Relaxed structures: Fe2SeTe

Sheets with different numbers of (001) layers were taken from layered Fe2SeTe, stacked as in the bulk. Indices refer to the conventional cell of the ordered crystal (P4/nmm). Each sheet stands free in vacuum, and its atoms and in-plane lattice relaxed.

A sheet of Fe2SeTe (P4/nmm), 1 layer, spin-polarized, relaxed in PBE+D3(BJ) (GPAW):
4
Lattice="3.5323 0 0 0 3.5323 0 0 0 16.4362" pbc="T T F"
Se 0 1.766 6.475
Fe 0 0 8.095
Fe 1.766 1.766 8.095
Te 1.766 0 9.959

A sheet of Fe2SeTe (P4/nmm), 2 layers, spin-polarized, relaxed in PBE+D3(BJ) (GPAW):
8
Lattice="3.5475 0 0 0 3.5475 0 0 0 22.5276" pbc="T T F"
Se 0 1.774 6.442
Fe 0 0 8.054
Fe 1.774 1.774 8.054
Te 1.774 0 9.908
Te 0 1.774 12.619
Fe 0 0 14.473
Fe 1.774 1.774 14.473
Se 1.774 0 16.085

A sheet of Fe2SeTe (P4/nmm), 3 layers, spin-polarized, relaxed in PBE+D3(BJ) (GPAW):
12
Lattice="3.5491 0 0 0 3.5491 0 0 0 28.3868" pbc="T T F"
Se 0 1.775 6.459
Fe 0 0 8.067
Fe 1.775 1.775 8.067
Te 1.775 0 9.919
Te 0 1.775 12.577
Fe 0 0 14.424
Fe 1.775 1.775 14.424
Se 1.775 0 16.03
Se 0 1.775 18.472
Fe 0 0 20.082
Fe 1.775 1.775 20.082
Te 1.775 0 21.935
